Relaxed structures: Ba4SrCa3

One point defect at a time was put into Ba4SrCa3: Ba vacancy; Sr-on-Ba antisite; Sr interstitial. The perfect cell has 32 atoms. Its lattice was held, and the atoms relaxed.

Ba4SrCa3 (P4/mmm), relaxed in r2SCAN+D3(BJ):
{"group": "P4/mmm", "cell": {"a": 6.763, "c": 9.555}, "sites": [["Ba", "4i", 0, 0.5, 0.2561], ["Ca", "1b", 0, 0, 0.5], ["Ca", "1c", 0.5, 0.5, 0], ["Ca", "1d", 0.5, 0.5, 0.5], ["Sr", "1a", 0, 0, 0]]}

A neutral Ba vacancy in Ba4SrCa3 (P4/mmm), 32-atom cell, relaxed in r2SCAN:
{"group": "Imm2", "cell": {"a": 13.647, "b": 13.647, "c": 19.274}, "sites": [["Ba", "2a", 0, 0, 0.1363], ["Ba", "2a", 0, 0, 0.3734], ["Ba", "2a", 0, 0, 0.6193], ["Ba", "2b", 0, 0.5, 0.126], ["Ba", "2b", 0, 0.5, 0.368], ["Ba", "2b", 0, 0.5, 0.6325], ["Ba", "2b", 0, 0.5, 0.8741], ["Ba", "8e", 0.2417, 0.2418, 0.3717], ["Ba", "8e", 0.247, 0.2527, 0.128], ["Ca", "4c", 0.2282, 0, 0.7616], ["Ca", "4c", 0.2468, 0, 0.9965], ["Ca", "4c", 0.2469, 0, 0.4979], ["Ca", "4c", 0.2475, 0, 0.2504], ["Ca", "4d", 0, 0.2363, 0.7548], ["Ca", "4d", 0, 0.2462, 0.2512], ["Sr", "4d", 0, 0.2205, 0.9863], ["Sr", "4d", 0, 0.2537, 0.501]]}

A neutral Ba vacancy in Ba4SrCa3 (P4/mmm), 32-atom cell, relaxed in PBEsol:
{"group": "Imm2", "cell": {"a": 13.207, "b": 13.207, "c": 18.662}, "sites": [["Ba", "2a", 0, 0, 0.126], ["Ba", "2a", 0, 0, 0.3693], ["Ba", "2a", 0, 0, 0.6314], ["Ba", "2a", 0, 0, 0.8736], ["Ba", "2b", 0, 0.5, 0.1351], ["Ba", "2b", 0, 0.5, 0.3736], ["Ba", "2b", 0, 0.5, 0.6198], ["Ba", "8e", 0.2422, 0.2573, 0.3721], ["Ba", "8e", 0.248, 0.2482, 0.1277], ["Ca", "4c", 0.2314, 0.5, 0.7596], ["Ca", "4c", 0.2455, 0.5, 0.9963], ["Ca", "4c", 0.248, 0.5, 0.4985], ["Ca", "4c", 0.2481, 0.5, 0.2504], ["Ca", "4d", 0, 0.2525, 0.2506], ["Ca", "4d", 0, 0.2634, 0.7552], ["Sr", "4d", 0, 0.247, 0.5009], ["Sr", "4d", 0, 0.2744, 0.9885]]}

A neutral Ba vacancy in Ba4SrCa3 (P4/mmm), 32-atom cell, relaxed in r2SCAN+D3(BJ):
{"group": "Imm2", "cell": {"a": 13.526, "b": 13.526, "c": 19.111}, "sites": [["Ba", "2a", 0, 0, 0.1366], ["Ba", "2a", 0, 0, 0.3735], ["Ba", "2a", 0, 0, 0.6193], ["Ba", "2b", 0, 0.5, 0.1256], ["Ba", "2b", 0, 0.5, 0.3674], ["Ba", "2b", 0, 0.5, 0.6328], ["Ba", "2b", 0, 0.5, 0.875], ["Ba", "8e", 0.2417, 0.2416, 0.3719], ["Ba", "8e", 0.2461, 0.2533, 0.1278], ["Ca", "4c", 0.2254, 0, 0.7631], ["Ca", "4c", 0.2462, 0, 0.4976], ["Ca", "4c", 0.2476, 0, 0.2503], ["Ca", "4c", 0.2478, 0, 0.9969], ["Ca", "4d", 0, 0.2367, 0.7543], ["Ca", "4d", 0, 0.2458, 0.2516], ["Sr", "4d", 0, 0.216, 0.9844], ["Sr", "4d", 0, 0.2541, 0.5012]]}

A neutral Sr-on-Ba antisite in Ba4SrCa3 (P4/mmm), 32-atom cell, relaxed in r2SCAN:
32
Lattice="0 0 13.6473 13.6473 0 0 -6.8237 9.6368 6.8237" pbc="T T T"
Sr 0 0.026 3.378
Sr 6.824 0.009 3.42
Ba 3.404 2.469 3.404
Ba 10.243 2.469 3.404
Ca 6.824 4.806 3.435
Ca 3.422 0.013 6.824
Ca 10.226 0.013 6.824
Ba 0 2.479 6.824
Ba 6.824 2.461 6.824
Ca 3.435 4.803 6.824
Ca 10.213 4.803 6.824
Ba 0 7.159 6.824
Ba 6.824 7.183 6.824
Sr 6.824 0.009 10.227
Ba 3.404 2.469 10.244
Ba 10.243 2.469 10.244
Ca 6.824 4.806 10.213
Ba -3.412 7.165 10.235
Ba 3.412 7.165 10.235
Sr 0 0.026 10.269
Ca 0 4.795 10.28
Ca 3.377 0.033 13.647
Ca 10.27 0.033 13.647
Sr 0 2.477 13.647
Ba 6.824 2.478 13.647
Ca -3.367 4.787 13.647
Ca 3.367 4.787 13.647
Ba 0 7.162 13.647
Ba 6.824 7.157 13.647
Ca 0 4.795 17.015
Ba -3.412 7.165 17.059
Ba 3.412 7.165 17.059

A neutral Sr-on-Ba antisite in Ba4SrCa3 (P4/mmm), 32-atom cell, relaxed in PBEsol:
32
Lattice="0 0 13.2071 13.2071 0 0 -6.6036 9.3312 6.6036" pbc="T T T"
Sr 0 0.017 3.276
Sr 6.604 0.004 3.309
Ba 3.298 2.385 3.298
Ba 9.909 2.385 3.298
Ca 6.604 4.658 3.312
Ca 3.31 0.007 6.604
Ca 9.897 0.007 6.604
Ba 0 2.386 6.604
Ba 6.604 2.383 6.604
Ca 3.312 4.658 6.604
Ca 9.895 4.658 6.604
Ba 0 6.945 6.604
Ba 6.604 6.95 6.604
Sr 0 0.017 9.931
Sr 6.604 0.004 9.898
Ba 3.298 2.385 9.909
Ba 9.909 2.385 9.909
Ca 0 4.65 9.93
Ca 6.604 4.658 9.895
Ba -3.303 6.945 9.905
Ba 3.303 6.945 9.905
Ca 3.275 0.02 13.207
Ca 9.932 0.02 13.207
Sr 0 2.396 13.207
Ba 6.604 2.386 13.207
Ca -3.277 4.647 13.207
Ca 3.277 4.647 13.207
Ba 0 6.94 13.207
Ba 6.604 6.945 13.207
Ca 0 4.65 16.484
Ba -3.303 6.945 16.509
Ba 3.303 6.945 16.509

A neutral Sr-on-Ba antisite in Ba4SrCa3 (P4/mmm), 32-atom cell, relaxed in r2SCAN+D3(BJ):
32
Lattice="0 0 13.526 13.526 0 0 -6.763 9.5553 6.763" pbc="T T T"
Sr 0 0.024 3.353
Sr 6.763 0.009 3.389
Ba 3.373 2.446 3.372
Ba 10.153 2.446 3.372
Ca 6.763 4.766 3.405
Ca 3.39 0.012 6.763
Ca 10.136 0.012 6.763
Ba 6.763 2.437 6.763
Ba 0 2.457 6.763
Ca 3.405 4.763 6.763
Ca 10.121 4.763 6.763
Ba 0 7.1 6.763
Ba 6.763 7.129 6.763
Sr 6.763 0.009 10.137
Ca 6.763 4.766 10.121
Ba -3.381 7.107 10.144
Ba 3.381 7.107 10.144
Sr 0 0.024 10.173
Ba 3.373 2.446 10.154
Ba 10.153 2.446 10.154
Ca 0 4.755 10.187
Ca 3.35 0.031 13.526
Ca 10.176 0.031 13.526
Sr 0 2.451 13.526
Ba 6.763 2.456 13.526
Ca -3.339 4.749 13.526
Ca 3.339 4.749 13.526
Ba 0 7.104 13.526
Ba 6.763 7.097 13.526
Ca 0 4.755 16.865
Ba -3.381 7.107 16.908
Ba 3.381 7.107 16.908

A neutral Sr interstitial in Ba4SrCa3 (P4/mmm), 32-atom cell, relaxed in r2SCAN:
33
Lattice="0 0 13.6473 13.6473 0 0 -6.8237 9.6368 6.8237" pbc="T T T"
Sr 6.526 0.1 3.369
Sr 13.197 0.282 3.415
Ba 3.194 2.622 3.424
Ba 9.779 2.777 3.37
Ca 3.016 0.192 6.824
Sr 9.825 0.291 6.824
Ba -0.194 2.668 6.824
Ba 6.514 2.763 6.824
Ca -3.516 5.049 6.824
Ca 3.314 4.978 6.824
Ba 0.1 7.074 6.824
Ba 6.69 7.36 6.824
Ca -2.934 9.236 6.824
Sr 13.197 0.282 10.232
Ba 3.194 2.622 10.223
Ba -3.759 7.431 10.19
Ba 3.076 7.351 10.217
Sr 6.526 0.1 10.278
Ba 9.779 2.777 10.277
Ca -0.305 4.881 10.373
Ca 6.39 5.193 10.381
Ca 10.074 0.183 13.647
Ba 1.165 1.829 13.647
Ba 6.494 2.597 13.647
Ca -1.785 3.485 13.647
Ca 3.26 5.196 13.647
Ba 9.085 5.662 13.647
Ba -0.39 7.318 13.647
Ca 6.15 7.763 13.647
Ca -0.305 4.881 16.922
Ca 6.39 5.193 16.913
Ba -3.759 7.431 17.105
Ba 3.076 7.351 17.078

A neutral Sr interstitial in Ba4SrCa3 (P4/mmm), 32-atom cell, relaxed in PBEsol:
33
Lattice="0 0 13.2071 13.2071 0 0 -6.6036 9.3312 6.6036" pbc="T T T"
Sr 6.369 0.137 3.295
Ba 3.135 2.496 3.283
Ba 9.57 2.621 3.278
Sr 12.942 0.129 3.36
Ca 2.933 0.201 6.604
Sr 9.387 0.364 6.604
Ba -0.235 2.539 6.604
Ba 6.248 2.698 6.604
Ca 3.117 4.83 6.604
Ca 9.77 4.807 6.604
Ba -0.022 6.956 6.604
Ba 6.533 7.071 6.604
Ca -3.03 9.175 6.604
Sr 12.942 0.129 9.847
Sr 6.369 0.137 9.912
Ba 3.135 2.496 9.925
Ba 9.57 2.621 9.929
Ba -3.46 7.071 9.853
Ba 3.01 7.123 9.924
Ca -0.183 4.669 10.029
Ca 6.254 4.982 10.03
Ca 9.885 0.131 13.207
Ba 0.731 1.899 13.207
Ba 6.478 2.478 13.207
Ca -2.078 3.696 13.207
Ca 3.161 4.878 13.207
Ba 8.487 5.777 13.207
Ba -0.324 7.104 13.207
Ca 5.661 7.575 13.207
Ca -0.183 4.669 16.385
Ca 6.254 4.982 16.384
Ba 3.01 7.123 16.49
Ba -3.46 7.071 16.561

A neutral Sr interstitial in Ba4SrCa3 (P4/mmm), 32-atom cell, relaxed in r2SCAN+D3(BJ):
33
Lattice="0 0 13.526 13.526 0 0 -6.763 9.5553 6.763" pbc="T T T"
Sr 6.456 0.103 3.341
Ba 9.69 2.751 3.338
Sr 13.075 0.284 3.378
Ba 3.152 2.607 3.396
Ca 3.002 0.199 6.763
Sr 9.741 0.288 6.763
Ba -0.19 2.637 6.763
Ba 6.46 2.737 6.763
Ca 3.289 4.933 6.763
Ca -3.486 5.004 6.763
Ba 0.111 7.003 6.763
Ba 6.62 7.31 6.763
Ca -2.891 9.133 6.763
Sr 13.075 0.284 10.148
Ba 3.152 2.607 10.13
Ba 3.046 7.296 10.125
Ba -3.741 7.37 10.11
Sr 6.456 0.103 10.185
Ba 9.69 2.751 10.188
Ca -0.309 4.853 10.274
Ca 6.325 5.146 10.28
Ca 9.96 0.184 13.526
Ba 1.194 1.803 13.526
Ba 6.427 2.587 13.526
Ca -1.731 3.431 13.526
Ca 3.22 5.163 13.526
Ba 9.03 5.591 13.526
Ba -0.382 7.259 13.526
Ca 6.114 7.69 13.526
Ca -0.309 4.853 16.778
Ca 6.325 5.146 16.772
Ba 3.046 7.296 16.927
Ba -3.741 7.37 16.941
